Relaxed structures: Ga4Sb3P

One point defect at a time was put into Ga4Sb3P: Ga vacancy; Sb vacancy. The perfect cell has 32 atoms. Its lattice was held, and the atoms relaxed.

A neutral Ga vacancy in Ga4Sb3P (P-43m), 32-atom cell, relaxed in PBE (VASP):
{"group": "R3m", "cell": {"a": 17.076, "c": 10.457}, "sites": [["Ga", "9b", 0.0006, 0.5003, 0.0138], ["Ga", "9b", 0.0887, 0.1773, 0.6673], ["Ga", "9b", 0.152, 0.076, 0.3295], ["Ga", "18c", 0.0937, 0.4184, 0.6584], ["P", "3a", 0, 0, 0.2461], ["P", "9b", 0.167, 0.334, 0.5834], ["Sb", "9b", 0.0715, 0.1429, 0.9191], ["Sb", "9b", 0.1665, 0.0833, 0.5851], ["Sb", "18c", 0.0852, 0.4158, 0.9158]]}

A neutral Sb vacancy in Ga4Sb3P (P-43m), 32-atom cell, relaxed in PBE (VASP):
31
Lattice="-6.0374 6.0374 -6.0374 6.0374 6.0374 6.0374 6.0374 -6.0374 -6.0374" pbc="T T T"
Ga 0.028 0.046 -11.998
P 1.43 1.449 -10.494
Ga 2.912 0.082 -9.048
Ga 0.064 2.931 -9.048
Ga 2.869 2.887 -5.99
Ga 6.079 0.196 -5.948
Ga 0.178 6.097 -5.948
Sb 4.515 -1.493 -4.514
P 1.457 1.475 -4.476
Sb -1.511 4.533 -4.514
Sb 4.47 4.489 -4.521
Ga 2.929 0.139 -3.064
Ga 0.12 2.947 -3.064
Ga 6.167 3.014 -3.066
Ga 2.996 6.186 -3.066
Sb 7.687 -1.455 -1.64
Sb -1.474 7.706 -1.64
Sb 4.601 1.532 -1.457
Sb 1.513 4.62 -1.457
Sb 7.401 4.623 -1.336
Sb 4.605 7.42 -1.336
Ga 2.698 2.716 -0.024
Ga 8.947 2.949 0.045
Ga 2.931 8.965 0.045
Ga 5.741 5.76 0.755
P 7.587 1.531 1.495
P 1.513 7.606 1.495
Ga 6.081 3.219 2.59
Ga 3.2 6.099 2.59
Sb 7.519 4.546 4.492
Sb 4.527 7.538 4.492
